Relaxed structures: HfTe2

In HfTe2, one Hf atom in 9 was replaced by Rh, Gd or Er. All runs used one cell of 27 atoms, in which the atoms and the lattice relaxed.

Rh substituting for Hf in HfTe2 (P-3m1), 1 in 9, relaxed in rVV10:
{"group": "R-3m", "cell": {"a": 11.957, "c": 20.214}, "sites": [["Hf", "6c", 0, 0, 0.3325], ["Hf", "18f", 0, 0.3294, 0], ["Rh", "3a", 0, 0, 0], ["Te", "18h", 0.1059, 0.2119, 0.9145], ["Te", "18h", 0.1105, 0.5552, 0.9122], ["Te", "18h", 0.111, 0.5555, 0.245]]}

Rh substituting for Hf in HfTe2 (P-3m1), 1 in 9, relaxed in r2SCAN+D3(BJ):
{"group": "R-3m", "cell": {"a": 11.798, "c": 20.308}, "sites": [["Hf", "6c", 0, 0, 0.3323], ["Hf", "18f", 0, 0.3294, 0], ["Rh", "3a", 0, 0, 0], ["Te", "18h", 0.1052, 0.2105, 0.9164], ["Te", "18h", 0.1103, 0.5551, 0.9138], ["Te", "18h", 0.1111, 0.5556, 0.2467]]}

Gd substituting for Hf in HfTe2 (P-3m1), 1 in 9, spin-polarized, relaxed in rVV10:
{"group": "R-3m", "cell": {"a": 12.173, "c": 20.171}, "sites": [["Gd", "3a", 0, 0, 0], ["Hf", "6c", 0, 0, 0.3332], ["Hf", "18f", 0, 0.3336, 0], ["Te", "18h", 0.0988, 0.5494, 0.5775], ["Te", "18h", 0.1108, 0.2216, 0.2463], ["Te", "18h", 0.1109, 0.2217, 0.5793]]}

Gd substituting for Hf in HfTe2 (P-3m1), 1 in 9, spin-polarized, relaxed in r2SCAN+D3(BJ):
{"group": "R-3m", "cell": {"a": 12.038, "c": 20.161}, "sites": [["Gd", "3a", 0, 0, 0], ["Hf", "6c", 0, 0, 0.3334], ["Hf", "18f", 0, 0.3336, 0], ["Te", "18h", 0.0982, 0.5491, 0.5787], ["Te", "18h", 0.1108, 0.2215, 0.2478], ["Te", "18h", 0.1109, 0.2218, 0.5807]]}
